Relaxed structures: BaSrTa2N2O4

In BaSrTa2N2O4, every O atom was replaced by S or Se. Each began in the structure of BaSrTa2N2O4, and the atoms and the lattice relaxed within its symmetry.

BaSrTa2N2O4 (I4mm), relaxed in r2SCAN+rVV10:
{"group": "I4mm", "cell": {"a": 5.677, "c": 8.496}, "sites": [["Ba", "2a", 0, 0, 0.9913], ["N", "4b", 0, 0.5, 0.4694], ["O", "8c", 0.2474, 0.2474, 0.7215], ["Sr", "2a", 0, 0, 0.5034], ["Ta", "4b", 0, 0.5, 0.2508]]}

BaSrTa2N2S4 (I4mm), unstable to distortion according to a learned potential, relaxed in PBEsol:
{"group": "I4mm", "cell": {"a": 6.878, "c": 8.259}, "sites": [["Ba", "2a", 0, 0, 0.0227], ["N", "4b", 0, 0.5, 0.0149], ["S", "8c", 0.2487, 0.2487, 0.2837], ["Sr", "2a", 0, 0, 0.5218], ["Ta", "4b", 0, 0.5, 0.2349]]}

BaSrTa2N2S4 (I4mm), unstable to distortion according to a learned potential, relaxed in r2SCAN+rVV10:
{"group": "I4mm", "cell": {"a": 6.92, "c": 8.374}, "sites": [["Ba", "2a", 0, 0, 0.022], ["N", "4b", 0, 0.5, 0.0186], ["S", "8c", 0.2487, 0.2487, 0.2834], ["Sr", "2a", 0, 0, 0.5206], ["Ta", "4b", 0, 0.5, 0.2326]]}

BaSrTa2N2Se4 (I4mm), unstable to distortion according to a learned potential, relaxed in PBEsol:
{"group": "I4mm", "cell": {"a": 7.222, "c": 8.276}, "sites": [["Ba", "2a", 0, 0, 0.0281], ["N", "4b", 0, 0.5, 0.0088], ["Se", "8c", 0.2487, 0.2487, 0.2874], ["Sr", "2a", 0, 0, 0.5288], ["Ta", "4b", 0, 0.5, 0.2273]]}

BaSrTa2N2Se4 (I4mm), unstable to distortion according to a learned potential, relaxed in r2SCAN+rVV10:
{"group": "I4mm", "cell": {"a": 7.269, "c": 8.375}, "sites": [["Ba", "2a", 0, 0, 0.0268], ["N", "4b", 0, 0.5, 0.0135], ["Se", "8c", 0.2489, 0.2489, 0.2863], ["Sr", "2a", 0, 0, 0.5268], ["Ta", "4b", 0, 0.5, 0.2265]]}
